Relaxed structures: WMoC

Films of WMoC with (10-10) faces were cut to different thicknesses. Each has the bulk's composition, and bare surfaces. The in-plane lattice was held at the bulk's, and all atoms relaxed.

The (10-10) surface of WMoC (P-3m1), 5.3 Å film, relaxed in r2SCAN:
12
Lattice="3.0511 0 0 0 9.305 0 0 0 17.3784" pbc="T T F"
W 0 3.624 6.819
Mo 0 8.291 6.824
C 1.526 2.347 7.214
C 1.526 7.024 7.258
Mo 0 1.129 8.148
W 0 5.804 8.156
W 1.526 3.501 9.223
Mo 1.526 8.176 9.231
C 0 2.28 10.12
C 0 6.958 10.164
Mo 1.526 1.014 10.555
W 1.526 5.681 10.559

The (10-10) surface of WMoC (P-3m1), 5.3 Å film, relaxed in PBEsol:
12
Lattice="3.0335 0 0 0 9.2697 0 0 0 17.3784" pbc="T T F"
W 0 3.613 6.823
Mo 0 8.266 6.831
C 1.517 2.337 7.227
C 1.517 7.003 7.264
Mo 0 1.134 8.16
W 0 5.792 8.164
W 1.517 3.478 9.214
Mo 1.517 8.136 9.218
C 0 2.267 10.115
C 0 6.933 10.151
Mo 1.517 1.004 10.548
W 1.517 5.657 10.556

The (10-10) surface of WMoC (P-3m1), 5.3 Å film, relaxed in r2SCAN+SOC:
12
Lattice="3.05 0 0 0 9.3076 0 0 0 17.3784" pbc="T T F"
W 0 3.625 6.817
Mo 0 8.291 6.829
C 1.525 2.346 7.208
C 1.525 7.025 7.266
Mo 0 1.13 8.141
W 0 5.806 8.161
W 1.525 3.502 9.217
Mo 1.525 8.177 9.238
C 0 2.283 10.113
C 0 6.961 10.17
Mo 1.525 1.017 10.549
W 1.525 5.683 10.562

The (10-10) surface of WMoC (P-3m1), 7.9 Å film, relaxed in r2SCAN:
18
Lattice="3.0511 0 0 0 9.305 0 0 0 20.0054" pbc="T T F"
W 0 3.632 6.784
Mo 0 8.292 6.812
C 1.526 2.371 7.194
C 1.526 7.026 7.246
Mo 0 1.196 8.157
W 0 5.854 8.177
W 1.526 3.545 9.2
Mo 1.526 8.189 9.216
C 0 2.327 9.991
C 0 6.978 10.014
Mo 1.526 1.115 10.79
W 1.526 5.76 10.806
W 0 3.451 11.828
Mo 0 8.109 11.848
C 1.526 2.279 12.759
C 1.526 6.934 12.811
Mo 0 1.013 13.194
W 0 5.673 13.222

The (10-10) surface of WMoC (P-3m1), 7.9 Å film, relaxed in PBEsol:
18
Lattice="3.0335 0 0 0 9.2697 0 0 0 20.0054" pbc="T T F"
W 0 3.614 6.794
Mo 0 8.258 6.824
C 1.517 2.349 7.214
C 1.517 6.996 7.26
Mo 0 1.193 8.178
W 0 5.83 8.196
W 1.517 3.524 9.194
Mo 1.517 8.157 9.208
C 0 2.312 9.993
C 0 6.958 10.013
Mo 1.517 1.112 10.798
W 1.517 5.746 10.812
W 0 3.439 11.81
Mo 0 8.077 11.827
C 1.517 2.273 12.745
C 1.517 6.921 12.791
Mo 0 1.011 13.181
W 0 5.656 13.211

The (10-10) surface of WMoC (P-3m1), 7.9 Å film, relaxed in r2SCAN+SOC:
18
Lattice="3.05 0 0 0 9.3076 0 0 0 20.0054" pbc="T T F"
W 0 3.631 6.783
Mo 0 8.293 6.814
C 1.525 2.369 7.192
C 1.525 7.027 7.251
Mo 0 1.197 8.155
W 0 5.857 8.183
W 1.525 3.547 9.197
Mo 1.525 8.19 9.219
C 0 2.327 9.988
C 0 6.981 10.017
Mo 1.525 1.117 10.786
W 1.525 5.761 10.809
W 0 3.451 11.823
Mo 0 8.111 11.85
C 1.525 2.281 12.754
C 1.525 6.939 12.814
Mo 0 1.015 13.191
W 0 5.676 13.223

The (10-10) surface of WMoC (P-3m1), 10.5 Å film, relaxed in r2SCAN:
24
Lattice="3.0511 0 0 0 9.305 0 0 0 22.6324" pbc="T T F"
W 0 3.648 6.753
Mo 0 8.31 6.81
C 1.526 2.395 7.182
C 1.526 7.047 7.257
Mo 0 1.216 8.155
W 0 5.864 8.189
W 1.526 3.569 9.154
Mo 1.526 8.199 9.212
C 0 2.349 9.956
C 0 6.98 9.996
Mo 1.526 1.189 10.798
W 1.526 5.793 10.843
W 0 3.512 11.789
Mo 0 8.116 11.834
C 1.526 2.325 12.636
C 1.526 6.956 12.676
Mo 0 1.106 13.42
W 0 5.736 13.478
W 1.526 3.441 14.444
Mo 1.526 8.089 14.478
C 0 2.258 15.376
C 0 6.91 15.45
Mo 1.526 0.995 15.822
W 1.526 5.657 15.879

The (10-10) surface of WMoC (P-3m1), 10.5 Å film, relaxed in PBEsol:
24
Lattice="3.0335 0 0 0 9.2697 0 0 0 22.6324" pbc="T T F"
W 0 3.627 6.776
Mo 0 8.278 6.829
C 1.517 2.368 7.208
C 1.517 7.017 7.271
Mo 0 1.211 8.182
W 0 5.842 8.206
W 1.517 3.544 9.163
Mo 1.517 8.162 9.21
C 0 2.329 9.968
C 0 6.956 9.999
Mo 1.517 1.178 10.818
W 1.517 5.774 10.851
W 0 3.496 11.781
Mo 0 8.092 11.814
C 1.517 2.314 12.634
C 1.517 6.941 12.665
Mo 0 1.108 13.422
W 0 5.726 13.469
W 1.517 3.427 14.426
Mo 1.517 8.059 14.451
C 0 2.253 15.361
C 0 6.902 15.425
Mo 1.517 0.991 15.803
W 1.517 5.643 15.857

The (10-10) surface of WMoC (P-3m1), 10.5 Å film, relaxed in r2SCAN+SOC:
24
Lattice="3.05 0 0 0 9.3076 0 0 0 22.6324" pbc="T T F"
W 0 3.647 6.752
Mo 0 8.308 6.812
C 1.525 2.391 7.181
C 1.525 7.045 7.261
Mo 0 1.215 8.154
W 0 5.864 8.192
W 1.525 3.568 9.153
Mo 1.525 8.199 9.215
C 0 2.348 9.955
C 0 6.98 9.999
Mo 1.525 1.189 10.797
W 1.525 5.794 10.848
W 0 3.513 11.784
Mo 0 8.119 11.835
C 1.525 2.327 12.634
C 1.525 6.959 12.678
Mo 0 1.109 13.417
W 0 5.739 13.479
W 1.525 3.443 14.44
Mo 1.525 8.092 14.479
C 0 2.262 15.372
C 0 6.916 15.451
Mo 1.525 0.999 15.82
W 1.525 5.66 15.88
